Relaxed structures: KNaLaNbO5

In KNaLaNbO5, one Nb atom in 4 was replaced by Ru, Hf or Ta. All runs used one cell of 36 atoms, in which the atoms and the lattice relaxed.

KNaLaNbO5 (P4/nmm), relaxed in r2SCAN:
{"group": "P4/nmm", "origin": 2, "cell": {"a": 5.796, "c": 8.272}, "sites": [["K", "2a", 0.25, 0.75, 0], ["La", "2b", 0.25, 0.75, 0.5], ["Na", "2c", 0.25, 0.25, 0.7587], ["Nb", "2c", 0.25, 0.25, 0.253], ["O", "2c", 0.25, 0.25, 0.0314], ["O", "8j", 0.0217, 0.0217, 0.3239]]}

KNaLaNbO5 (P4/nmm), relaxed in PBEsol:
{"group": "P4/nmm", "origin": 2, "cell": {"a": 5.762, "c": 8.263}, "sites": [["K", "2a", 0.25, 0.75, 0], ["La", "2b", 0.25, 0.75, 0.5], ["Na", "2c", 0.25, 0.25, 0.7584], ["Nb", "2c", 0.25, 0.25, 0.2547], ["O", "2c", 0.25, 0.25, 0.0325], ["O", "8j", 0.0212, 0.0212, 0.3261]]}

KNaLaNbO5 (P4/nmm), relaxed in HSE12s:
{"group": "P4/nmm", "origin": 2, "cell": {"a": 5.772, "c": 8.276}, "sites": [["K", "2a", 0.25, 0.75, 0], ["La", "2b", 0.25, 0.75, 0.5], ["Na", "2c", 0.25, 0.25, 0.2393], ["Nb", "2c", 0.25, 0.25, 0.7454], ["O", "2c", 0.25, 0.25, 0.9649], ["O", "8j", 0.0232, 0.0232, 0.6749]]}

Ru substituting for Nb in KNaLaNbO5 (P4/nmm), 1 in 4, spin-polarized, relaxed in r2SCAN:
{"group": "I4mm", "cell": {"a": 8.201, "c": 16.434}, "sites": [["K", "8c", 0.2423, 0.2423, 0.2395], ["La", "8c", 0.2493, 0.2493, 0.5006], ["Na", "2a", 0, 0, 0.3683], ["Na", "2a", 0, 0, 0.8708], ["Na", "4b", 0, 0.5, 0.1303], ["Nb", "2a", 0, 0, 0.6246], ["Nb", "4b", 0, 0.5, 0.3775], ["O", "2a", 0, 0, 0.2298], ["O", "2a", 0, 0, 0.7354], ["O", "4b", 0, 0.5, 0.2662], ["O", "8d", 0, 0.2287, 0.5893], ["O", "8d", 0, 0.2308, 0.0939], ["O", "8d", 0, 0.2708, 0.4123], ["O", "8d", 0, 0.2731, 0.9157], ["Ru", "2a", 0, 0, 0.1183]]}

Ru substituting for Nb in KNaLaNbO5 (P4/nmm), 1 in 4, spin-polarized, relaxed in HSE06:
{"group": "I4mm", "cell": {"a": 8.194, "c": 16.505}, "sites": [["K", "8c", 0.2424, 0.2424, 0.2391], ["La", "8c", 0.2493, 0.2493, 0.5005], ["Na", "2a", 0, 0, 0.368], ["Na", "2a", 0, 0, 0.8698], ["Na", "4b", 0, 0.5, 0.1312], ["Nb", "2a", 0, 0, 0.6237], ["Nb", "4b", 0, 0.5, 0.3785], ["O", "2a", 0, 0, 0.2276], ["O", "2a", 0, 0, 0.7335], ["O", "4b", 0, 0.5, 0.2682], ["O", "8d", 0, 0.2274, 0.5886], ["O", "8d", 0, 0.2292, 0.0931], ["O", "8d", 0, 0.2721, 0.4132], ["O", "8d", 0, 0.2743, 0.9166], ["Ru", "2a", 0, 0, 0.1175]]}

Ru substituting for Nb in KNaLaNbO5 (P4/nmm), 1 in 4, spin-polarized, relaxed in HSE12s:
{"group": "I4mm", "cell": {"a": 8.167, "c": 16.447}, "sites": [["K", "8c", 0.2423, 0.2423, 0.239], ["La", "8c", 0.2492, 0.2492, 0.5006], ["Na", "2a", 0, 0, 0.3678], ["Na", "2a", 0, 0, 0.8695], ["Na", "4b", 0, 0.5, 0.1314], ["Nb", "2a", 0, 0, 0.6239], ["Nb", "4b", 0, 0.5, 0.3783], ["O", "2a", 0, 0, 0.2275], ["O", "2a", 0, 0, 0.7336], ["O", "4b", 0, 0.5, 0.2682], ["O", "8d", 0, 0.2272, 0.5888], ["O", "8d", 0, 0.2286, 0.0934], ["O", "8d", 0, 0.2723, 0.413], ["O", "8d", 0, 0.2747, 0.9164], ["Ru", "2a", 0, 0, 0.1177]]}

Hf substituting for Nb in KNaLaNbO5 (P4/nmm), 1 in 4, spin-polarized, relaxed in r2SCAN:
{"group": "I4mm", "cell": {"a": 8.195, "c": 16.738}, "sites": [["Hf", "2a", 0, 0, 0.1237], ["K", "8c", 0.2472, 0.2472, 0.2527], ["La", "8c", 0.2485, 0.2485, 0.0009], ["Na", "2a", 0, 0, 0.3708], ["Na", "2a", 0, 0, 0.8687], ["Na", "4b", 0, 0.5, 0.1306], ["Nb", "2a", 0, 0, 0.6241], ["Nb", "4b", 0, 0.5, 0.3763], ["O", "2a", 0, 0, 0.238], ["O", "2a", 0, 0, 0.7336], ["O", "4b", 0, 0.5, 0.2668], ["O", "8d", 0, 0.2273, 0.588], ["O", "8d", 0, 0.2366, 0.0839], ["O", "8d", 0, 0.2709, 0.9098], ["O", "8d", 0, 0.273, 0.4131]]}

Hf substituting for Nb in KNaLaNbO5 (P4/nmm), 1 in 4, spin-polarized, relaxed in PBEsol:
{"group": "I4mm", "cell": {"a": 8.145, "c": 16.724}, "sites": [["Hf", "2a", 0, 0, 0.123], ["K", "8c", 0.2469, 0.2469, 0.253], ["La", "8c", 0.2485, 0.2485, 0.0008], ["Na", "2a", 0, 0, 0.3709], ["Na", "2a", 0, 0, 0.8687], ["Na", "4b", 0, 0.5, 0.1305], ["Nb", "2a", 0, 0, 0.623], ["Nb", "4b", 0, 0.5, 0.3772], ["O", "2a", 0, 0, 0.2376], ["O", "2a", 0, 0, 0.7328], ["O", "4b", 0, 0.5, 0.2675], ["O", "8d", 0, 0.2278, 0.5866], ["O", "8d", 0, 0.237, 0.0829], ["O", "8d", 0, 0.2704, 0.9111], ["O", "8d", 0, 0.2723, 0.4141]]}

Hf substituting for Nb in KNaLaNbO5 (P4/nmm), 1 in 4, spin-polarized, relaxed in HSE12s:
{"group": "I4mm", "cell": {"a": 8.171, "c": 16.795}, "sites": [["Hf", "2a", 0, 0, 0.1233], ["K", "8c", 0.2462, 0.2462, 0.2534], ["La", "8c", 0.2482, 0.2482, 0.0049], ["Na", "2a", 0, 0, 0.37], ["Na", "2a", 0, 0, 0.8672], ["Na", "4b", 0, 0.5, 0.1312], ["Nb", "2a", 0, 0, 0.6228], ["Nb", "4b", 0, 0.5, 0.376], ["O", "2a", 0, 0, 0.2372], ["O", "2a", 0, 0, 0.7309], ["O", "4b", 0, 0.5, 0.268], ["O", "8d", 0, 0.2255, 0.5866], ["O", "8d", 0, 0.2362, 0.083], ["O", "8d", 0, 0.2729, 0.9092], ["O", "8d", 0, 0.2755, 0.4124]]}

Ta substituting for Nb in KNaLaNbO5 (P4/nmm), 1 in 4, relaxed in r2SCAN:
{"group": "I4mm", "cell": {"a": 8.199, "c": 16.545}, "sites": [["K", "8c", 0.2499, 0.2499, 0.2501], ["La", "8c", 0.2498, 0.2498, 0.4999], ["Na", "2a", 0, 0, 0.3703], ["Na", "2a", 0, 0, 0.8707], ["Na", "4b", 0, 0.5, 0.1293], ["Nb", "2a", 0, 0, 0.6235], ["Nb", "4b", 0, 0.5, 0.3765], ["O", "2a", 0, 0, 0.2342], ["O", "2a", 0, 0, 0.7343], ["O", "4b", 0, 0.5, 0.2657], ["O", "8d", 0, 0.2282, 0.588], ["O", "8d", 0, 0.2283, 0.0882], ["O", "8d", 0, 0.2716, 0.4119], ["O", "8d", 0, 0.2717, 0.912], ["Ta", "2a", 0, 0, 0.1232]]}

Ta substituting for Nb in KNaLaNbO5 (P4/nmm), 1 in 4, relaxed in PBEsol:
{"group": "I4mm", "cell": {"a": 8.152, "c": 16.529}, "sites": [["K", "8c", 0.25, 0.25, 0.2502], ["La", "8c", 0.2497, 0.2497, 0.4999], ["Na", "2a", 0, 0, 0.3705], ["Na", "2a", 0, 0, 0.8708], ["Na", "4b", 0, 0.5, 0.1292], ["Nb", "2a", 0, 0, 0.6226], ["Nb", "4b", 0, 0.5, 0.3774], ["O", "2a", 0, 0, 0.2339], ["O", "2a", 0, 0, 0.7337], ["O", "4b", 0, 0.5, 0.2663], ["O", "8d", 0, 0.2287, 0.5868], ["O", "8d", 0, 0.2291, 0.0871], ["O", "8d", 0, 0.2711, 0.4129], ["O", "8d", 0, 0.2713, 0.9131], ["Ta", "2a", 0, 0, 0.1224]]}

Ta substituting for Nb in KNaLaNbO5 (P4/nmm), 1 in 4, relaxed in HSE06:
{"group": "I4mm", "cell": {"a": 8.193, "c": 16.621}, "sites": [["K", "8c", 0.25, 0.25, 0.7504], ["La", "8c", 0.2497, 0.2497, 0.4999], ["Na", "2a", 0, 0, 0.3696], ["Na", "2a", 0, 0, 0.8699], ["Na", "4b", 0, 0.5, 0.1301], ["Nb", "2a", 0, 0, 0.6224], ["Nb", "4b", 0, 0.5, 0.3775], ["O", "2a", 0, 0, 0.2327], ["O", "2a", 0, 0, 0.7323], ["O", "4b", 0, 0.5, 0.2677], ["O", "8d", 0, 0.2269, 0.587], ["O", "8d", 0, 0.2276, 0.0873], ["O", "8d", 0, 0.2729, 0.4127], ["O", "8d", 0, 0.273, 0.9128], ["Ta", "2a", 0, 0, 0.1222]]}

Ta substituting for Nb in KNaLaNbO5 (P4/nmm), 1 in 4, relaxed in HSE12s:
{"group": "I4mm", "cell": {"a": 8.167, "c": 16.563}, "sites": [["K", "8c", 0.25, 0.25, 0.7505], ["La", "8c", 0.2497, 0.2497, 0.4999], ["Na", "2a", 0, 0, 0.3694], ["Na", "2a", 0, 0, 0.8696], ["Na", "4b", 0, 0.5, 0.1303], ["Nb", "2a", 0, 0, 0.6226], ["Nb", "4b", 0, 0.5, 0.3773], ["O", "2a", 0, 0, 0.2329], ["O", "2a", 0, 0, 0.7323], ["O", "4b", 0, 0.5, 0.2677], ["O", "8d", 0, 0.2266, 0.5873], ["O", "8d", 0, 0.2274, 0.0874], ["O", "8d", 0, 0.2732, 0.4125], ["O", "8d", 0, 0.2733, 0.9125], ["Ta", "2a", 0, 0, 0.1225]]}
